Computed properties of Zn4Si (Cmmm)

This crystal was derived from Pd4Si (Cmmm) by replacing Pd by Zn.

How was it computed?
Structure relaxed by r2SCAN in a DFT program. Relaxed separately: the hybrid HSE06.

Computing times, on virtual CPUs of a shared AMD EPYC server
Method | k-points | One run
r2SCAN | 11×11×10 | 64 s on 1 CPU
r2SCAN+SOC | 11×11×10 | 96 s on 8 CPUs
HSE06 | 9×9×8 | 38 s on 6 CPUs
One run is the wall time to compute the 5-atom cell from scratch, at fixed geometry with those k-points, plus any analysis of its bands, orbitals and charges, which differs between methods.

The plasma energy is the unscreened one, from the bands' slopes on the Fermi surface, which was sampled on a fine grid of its own, and not on the k-mesh. It is not the plasmon's energy, which is shifted by transitions between bands. Among metals that have been measured, Drude fits to optical data mostly come within 10% of such values for simple and noble metals. They are up to about 40% lower for transition metals and their compounds, and lower still for strongly correlated ones. The mean over directions is a root mean square. The product ρλ of resistivity and mean free path follows from the Fermi surface alone, which was sampled on a fine grid of its own, and not on the k-mesh. It assumes one mean free path λ for all electrons, and gives neither ρ nor λ by itself. The smaller it is, the less resistivity a thin film's or wire's surfaces add. As a guide to real films it is rough: among metals that have been measured, fits to resistivity against thickness match it for some, and are larger for most, at times tenfold. The mean over directions is a harmonic one. HSE06 tends to make a metal's bands too wide and its moments too large, so a GGA is often nearer to measurement.

Where are the atoms?
data_Zn4Si
_symmetry_space_group_name_H-M 'Cmmm'
_symmetry_Int_Tables_number 65
_cell_length_a 3.975
_cell_length_b 10.363
_cell_length_c 3.841
_cell_angle_alpha 90
_cell_angle_beta 90
_cell_angle_gamma 90
loop_
_atom_site_label
_atom_site_fract_x
_atom_site_fract_y
_atom_site_fract_z
Si1 0 0 0
Zn1 0 0.3537 0
Zn2 0 0.1661 0.5

What does the calculation predict?
Property | Method and value
Formation energy (eV/atom) | r2SCAN gives 0.145, HSE06 gives 0.151
Volume per atom (Å³) | r2SCAN gives 15.82, HSE06 gives 16.53
Drude plasma energy (mean over directions), in eV | r2SCAN gives 8.04
Resistivity times mean free path, ρλ (mean over directions), in 10⁻¹⁶ Ω m² | r2SCAN gives 9.46

It has no band gap in r2SCAN, and the states at the Fermi level are mainly Zn p and Zn s. It has none in HSE06 either. The machine-learned potential PET-MAD-S 1.6 has no result, as it relaxes the crystal to another structure.

What is known of its stability?
In r2SCAN it is unstable against its elements.